Relaxed structures: Co2AlSi2

The amount of Na in Co2AlSi2 was varied, by putting it in place of one Si atom in cells of 30, 15 and 10 atoms. In each cell the atoms and the lattice relaxed.

Co2AlSi2 (P-3m1), relaxed in rSCAN (VASP):
{"group": "P-3m1", "cell": {"a": 3.89, "c": 4.581}, "sites": [["Al", "1a", 0, 0, 0], ["Co", "2d", "1/3", "2/3", 0.1618], ["Si", "2d", "1/3", "2/3", 0.6522]]}

Na substituting for Si in Co2AlSi2 (P-3m1), 8.33% Na, relaxed in r2SCAN (our DFT code):
{"group": "P31m", "cell": {"a": 6.792, "c": 9.278}, "sites": [["Al", "3c", 0, 0.3247, 0.4947], ["Al", "3c", 0, 0.332, 0.9998], ["Co", "1a", 0, 0, 0.4079], ["Co", "1a", 0, 0, 0.9401], ["Co", "2b", "1/3", "2/3", 0.416], ["Co", "2b", "1/3", "2/3", 0.9215], ["Co", "3c", 0, 0.6442, 0.5779], ["Co", "3c", 0, 0.663, 0.0819], ["Na", "1a", 0, 0, 0.6847], ["Si", "1a", 0, 0, 0.1748], ["Si", "2b", "1/3", "2/3", 0.1738], ["Si", "2b", "1/3", "2/3", 0.6738], ["Si", "3c", 0, 0.6512, 0.8276], ["Si", "3c", 0, 0.6642, 0.3256]]}

Na substituting for Si in Co2AlSi2 (P-3m1), 8.33% Na, relaxed in PBEsol (our DFT code):
{"group": "P31m", "cell": {"a": 6.79, "c": 9.278}, "sites": [["Al", "3c", 0, 0.6679, 0.9996], ["Al", "3c", 0, 0.6765, 0.4955], ["Co", "1a", 0, 0, 0.4074], ["Co", "1a", 0, 0, 0.94], ["Co", "2b", "1/3", "2/3", 0.4162], ["Co", "2b", "1/3", "2/3", 0.9214], ["Co", "3c", 0, 0.3373, 0.0819], ["Co", "3c", 0, 0.3567, 0.5776], ["Na", "1a", 0, 0, 0.6839], ["Si", "1a", 0, 0, 0.1745], ["Si", "2b", "1/3", "2/3", 0.1737], ["Si", "2b", "1/3", "2/3", 0.6738], ["Si", "3c", 0, 0.3361, 0.3257], ["Si", "3c", 0, 0.3466, 0.8275]]}

Na substituting for Si in Co2AlSi2 (P-3m1), 8.33% Na, relaxed in HSE06 (our DFT code):
{"group": "P31m", "cell": {"a": 6.767, "c": 9.216}, "sites": [["Al", "3c", 0, 0.3256, 0.4944], ["Al", "3c", 0, 0.3313, 0.0018], ["Co", "1a", 0, 0, 0.4068], ["Co", "1a", 0, 0, 0.9386], ["Co", "2b", "1/3", "2/3", 0.4162], ["Co", "2b", "1/3", "2/3", 0.9225], ["Co", "3c", 0, 0.6453, 0.5782], ["Co", "3c", 0, 0.664, 0.0808], ["Na", "1a", 0, 0, 0.6851], ["Si", "1a", 0, 0, 0.1738], ["Si", "2b", "1/3", "2/3", 0.1739], ["Si", "2b", "1/3", "2/3", 0.6734], ["Si", "3c", 0, 0.6451, 0.8276], ["Si", "3c", 0, 0.6634, 0.3251]]}

Na substituting for Si in Co2AlSi2 (P-3m1), 16.7% Na, relaxed in r2SCAN (our DFT code):
15
Lattice="-1.981 -3.4311 4.6746 3.9619 0 4.6746 -1.981 3.4311 4.6746" pbc="T T T"
Al 0 0.056 4.725
Al -1.932 3.403 4.725
Co -1.981 -1.144 5.231
Co 1.981 -1.144 5.428
Co 0 2.287 5.535
Si 0.094 -2.336 6.292
Si 1.892 1.087 6.292
Si -1.986 1.249 6.292
Na -1.981 -1.144 7.619
Si 1.981 -1.144 7.686
Si 0 2.287 7.76
Co 0.125 -2.365 8.618
Co 1.851 1.074 8.618
Co -1.977 1.291 8.618
Al -0.049 -0.029 9.4

Na substituting for Si in Co2AlSi2 (P-3m1), 16.7% Na, relaxed in PBEsol (our DFT code):
15
Lattice="-1.9792 -3.4281 4.6747 3.9584 0 4.6747 -1.9792 3.4281 4.6747" pbc="T T T"
Al -0.001 0.064 4.719
Al -1.923 3.397 4.719
Co -1.979 -1.143 5.231
Co 1.979 -1.143 5.427
Co 0 2.285 5.544
Si 0.082 -2.325 6.292
Si 1.904 1.091 6.292
Si -1.986 1.233 6.292
Na -1.979 -1.143 7.626
Si 1.979 -1.143 7.684
Si 0 2.285 7.764
Co 0.129 -2.366 8.619
Co 1.845 1.071 8.619
Co -1.974 1.295 8.619
Al -0.055 -0.033 9.394

Na substituting for Si in Co2AlSi2 (P-3m1), 16.7% Na, relaxed in HSE06 (our DFT code):
15
Lattice="-1.9723 -3.4161 4.6469 3.9445 0 4.6469 -1.9723 3.4161 4.6469" pbc="T T T"
Al -0.005 0.048 4.68
Al -1.928 3.397 4.68
Co -1.972 -1.139 5.213
Co 1.972 -1.139 5.394
Co 0 2.277 5.508
Si 0.117 -2.336 6.258
Si 1.863 1.067 6.258
Si -1.98 1.269 6.258
Na -1.972 -1.139 7.571
Si 1.972 -1.139 7.649
Si 0 2.277 7.721
Co 0.122 -2.346 8.572
Co 1.852 1.067 8.572
Co -1.974 1.279 8.572
Al -0.039 -0.029 9.327

Na substituting for Si in Co2AlSi2 (P-3m1), 25% Na, relaxed in r2SCAN (our DFT code):
10
Lattice="3.8912 0 0 -1.9456 3.3699 0 0 0 10.9718" pbc="T T T"
Co 0 2.247 0.423
Si 1.946 1.123 1.162
Na 0 2.247 3.396
Co 1.946 1.123 5.428
Al 0 0 5.99
Co 0 2.247 6.77
Si 1.946 1.123 7.628
Si 0 2.247 9.021
Co 1.946 1.123 9.854
Al 0 0 10.674

Na substituting for Si in Co2AlSi2 (P-3m1), 25% Na, relaxed in PBEsol (our DFT code):
10
Lattice="3.8927 0 0 -1.9463 3.3712 0 0 0 10.9048" pbc="T T T"
Co 0 2.247 0.429
Si 1.946 1.124 1.182
Na 0 2.247 3.381
Co 1.946 1.124 5.384
Al 0 0 5.918
Co 0 2.247 6.72
Si 1.946 1.124 7.576
Si 0 2.247 8.972
Co 1.946 1.124 9.798
Al 0 0 10.616

Na substituting for Si in Co2AlSi2 (P-3m1), 25% Na, relaxed in rSCAN (VASP):
10
Lattice="3.8859 0 0 -1.943 3.3653 0 0 0 10.9559" pbc="T T T"
Co 0 2.244 0.428
Si 1.943 1.122 1.166
Na 0 2.244 3.391
Co 1.943 1.122 5.41
Al 0 0 5.974
Co 0 2.244 6.759
Si 1.943 1.122 7.615
Si 0 2.244 9.01
Co 1.943 1.122 9.841
Al 0 0 10.664

Na substituting for Si in Co2AlSi2 (P-3m1), 25% Na, relaxed in HSE06 (our DFT code):
10
Lattice="3.855 0 0 -1.9275 3.3385 0 0 0 11.1012" pbc="T T T"
Co 0 2.226 0.424
Si 1.927 1.113 1.109
Na 0 2.226 3.423
Co 1.927 1.113 5.491
Al 0 0 6.164
Co 0 2.226 6.884
Si 1.927 1.113 7.731
Si 0 2.226 9.118
Co 1.927 1.113 9.97
Al 0 0 10.744
